Relaxed structures: GaIn3N4

Shear strain was applied to GaIn3N4 between [11-20] and [0001]. The strain is the decrease of the right angle between them, in hundredths of a radian. Only the atoms relaxed in the strained cells.

GaIn3N4 (P3m1), relaxed in SCAN (VASP):
{"group": "P3m1", "cell": {"a": 3.453, "c": 11.24}, "sites": [["Ga", "1a", 0, 0, 0.2538], ["In", "1a", 0, 0, 0.7507], ["In", "1c", "2/3", "1/3", 0.0098], ["In", "1c", "2/3", "1/3", 0.4914], ["N", "1a", 0, 0, 0.4252], ["N", "1a", 0, 0, 0.9423], ["N", "1c", "2/3", "1/3", 0.2038], ["N", "1c", "2/3", "1/3", 0.683]]}

GaIn3N4 (P3m1), relaxed in PBE+SOC (SIESTA):
{"group": "P3m1", "cell": {"a": 3.516, "c": 11.448}, "sites": [["Ga", "1a", 0, 0, 0.2534], ["In", "1a", 0, 0, 0.7506], ["In", "1c", "2/3", "1/3", 0.0105], ["In", "1c", "2/3", "1/3", 0.4908], ["N", "1a", 0, 0, 0.4251], ["N", "1a", 0, 0, 0.9426], ["N", "1c", "2/3", "1/3", 0.2042], ["N", "1c", "2/3", "1/3", 0.6828]]}

GaIn3N4 (P3m1), +1.8% shear strain between [11-20] and [0001], relaxed in PBEsol (VASP):
8
Lattice="1.724 0.0155 2.986 1.724 0.0155 -2.986 0.1012 11.2392 0" pbc="T T T"
Ga 0.031 2.847 0
N 3.487 4.807 0
In 3.516 8.469 0
N 0.105 10.59 0
In 1.723 0.131 0.995
N 1.756 2.309 0.995
In 1.758 5.539 0.995
N 1.797 7.691 0.996

GaIn3N4 (P3m1), +1.8% shear strain between [11-20] and [0001], relaxed in PBE+SOC (SIESTA):
8
Lattice="1.7579 0.0158 3.0448 1.7579 0.0158 -3.0448 0.1031 11.4468 0" pbc="T T T"
Ga 0.032 2.9 0
N 3.555 4.898 0
In 3.585 8.624 0
N 0.107 10.79 0
In 1.757 0.136 1.015
N 1.79 2.353 1.016
In 1.793 5.634 1.015
N 1.832 7.832 1.015

GaIn3N4 (P3m1), +3.6% shear strain between [11-20] and [0001], relaxed in PBEsol (VASP):
8
Lattice="1.724 0.031 2.986 1.724 0.031 -2.986 0.2023 11.2392 0" pbc="T T T"
Ga 0.062 2.847 0
N 3.525 4.838 -0.001
In 3.584 8.5 0.001
N 0.21 10.59 -0.001
In 1.722 0.147 0.995
N 1.787 2.324 0.996
In 1.792 5.554 0.995
N 1.87 7.707 0.996

GaIn3N4 (P3m1), +3.6% shear strain between [11-20] and [0001], relaxed in PBE+SOC (SIESTA):
8
Lattice="1.7579 0.0316 3.0448 1.7579 0.0316 -3.0448 0.2063 11.4468 0" pbc="T T T"
Ga 0.064 2.901 0
N 3.595 4.93 -0.001
In 3.654 8.655 0
N 0.214 10.789 0
In 1.756 0.152 1.015
N 1.821 2.368 1.016
In 1.829 5.65 1.014
N 1.906 7.848 1.016

GaIn3N4 (P3m1), +5.4% shear strain between [11-20] and [0001], relaxed in PBEsol (VASP):
8
Lattice="1.724 0.0465 2.986 1.724 0.0465 -2.986 0.3035 11.2392 0" pbc="T T T"
Ga 0.093 2.848 -0.001
N 3.564 4.869 -0.001
In 3.651 8.531 0.001
N 0.316 10.589 -0.001
In 1.722 0.163 0.995
N 1.819 2.34 0.997
In 1.826 5.57 0.995
N 1.942 7.722 0.998

GaIn3N4 (P3m1), +5.4% shear strain between [11-20] and [0001], relaxed in PBE+SOC (SIESTA):
8
Lattice="1.7579 0.0474 3.0448 1.7579 0.0474 -3.0448 0.3094 11.4468 0" pbc="T T T"
Ga 0.096 2.901 -0.001
N 3.635 4.961 -0.002
In 3.724 8.687 0.001
N 0.32 10.789 -0.001
In 1.755 0.168 1.015
N 1.853 2.384 1.017
In 1.864 5.666 1.014
N 1.98 7.863 1.017
